Relaxed structures: CrTiHfN3

Films of CrTiHfN3 with (110) faces were cut to different thicknesses. Each has the bulk's composition, and bare surfaces. The in-plane lattice was held at the bulk's, and all atoms relaxed.

The (110) surface of CrTiHfN3 (I4mm), 4.3 Å film, spin-polarized, relaxed in PBEsol (Quantum ESPRESSO):
12
Lattice="6.7569 -0.0002 0 -1.3783 4.0899 0 0 0 15.1579" pbc="T T F"
N 1.304 2.717 6.402
N 0.034 0.012 6.475
Hf 3.324 3.397 6.498
N 4.033 1.359 6.578
Ti -0.564 2.087 6.645
Cr 1.937 0.653 6.745
Cr 1.248 2.698 8.413
Ti 0.126 0.042 8.513
N 3.344 3.404 8.58
Hf 4.013 1.352 8.66
N -0.655 2.056 8.683
N 1.993 0.672 8.756

The (110) surface of CrTiHfN3 (I4mm), 6.5 Å film, spin-polarized, relaxed in PBEsol (Quantum ESPRESSO):
18
Lattice="6.7569 -0.0002 0 -1.3783 4.0899 0 0 0 17.3158" pbc="T T F"
N 4.037 1.36 6.403
N 0.044 0.015 6.493
N 1.294 2.713 6.535
Hf 3.327 3.398 6.547
Cr 1.959 0.66 6.562
Ti -0.576 2.083 6.698
Ti 0.138 0.047 8.658
N 1.989 0.67 8.658
Hf 3.964 1.336 8.658
N -0.654 2.057 8.658
Cr 1.264 2.703 8.658
N 3.332 3.4 8.658
Ti -0.576 2.083 10.618
N 0.044 0.015 10.822
Cr 1.959 0.66 10.754
N 1.294 2.713 10.781
Hf 3.327 3.398 10.769
N 4.037 1.36 10.912

The (110) surface of CrTiHfN3 (I4mm), 8.6 Å film, spin-polarized, relaxed in PBEsol (Quantum ESPRESSO):
24
Lattice="6.7569 -0.0002 0 -1.3783 4.0899 0 0 0 19.4738" pbc="T T F"
N 4.058 1.367 6.422
N 0.047 0.016 6.534
Cr 1.976 0.666 6.471
N 1.296 2.714 6.529
Hf 3.333 3.4 6.519
Ti -0.572 2.085 6.709
Cr 1.252 2.699 8.617
N 3.328 3.399 8.595
Ti 0.156 0.052 8.743
N 1.983 0.668 8.719
Hf 3.948 1.33 8.672
N -0.668 2.052 8.668
Ti -0.534 2.097 10.731
N 0.021 0.007 10.806
N 1.294 2.713 10.755
Hf 3.259 3.375 10.802
Cr 1.941 0.654 10.857
N 4.018 1.354 10.879
Ti 0.118 0.04 12.765
N 1.985 0.669 12.944
N -0.642 2.061 12.94
Hf 4.022 1.355 12.955
Cr 1.287 2.711 13.002
N 3.369 3.412 13.052
